Computed properties of HfW2ZrN2 (P4mm)

HfW2ZrN2 was modelled from HfW2CrN2 (P4mm; itself made from NbCrN by substitution) by replacing Cr by Zr.

Method
LDA: plane-wave DFT (VASP), gave the structure
SevenNet-0: machine-learned potential, relaxed for itself

Computing times, on virtual CPUs of a shared server
Method | k-points | One run
LDA (VASP) | 12×12×5 | 2.8 min on 2 CPUs
SevenNet-0 | n/a | under 1 s on 1 CPU
One run is the wall time to compute the 6-atom cell from scratch, at fixed geometry with those k-points, plus any analysis of its bands, orbitals and charges, which differs between methods.

A machine-learned potential finds that this structure, once disturbed, distorts and gains at least 10 meV per atom. The density of states is a broadened average over interpolated bands, and can be 20% or more from the value at the Fermi level itself.

Structure
The crystal is tetragonal, P4mm (No. 99), with a = 3.111 Å, c = 8.056 Å. Its sites are N 1a (0, 0, 0.120), 1b (1/2, 1/2, 0.879); Zr 1a (0, 0, 0.396); Hf 1a (0, 0, 0.848); W 1b (1/2, 1/2, 0.612), 1b (1/2, 1/2, 0.145).

Properties
Property | LDA | SevenNet-0
Formation energy (eV/atom) | −0.786 | −0.497
Volume per atom (Å³) | 13.00 | 13.94
Bulk modulus (GPa) | n/a | 123
Density of states at E_F (states/eV per atom) | 0.70 | n/a

It has no band gap in LDA.

Stability
At 0 K, SevenNet-0 finds it unstable, with imaginary vibration in a supercell of 24 atoms (down to 76i cm⁻¹).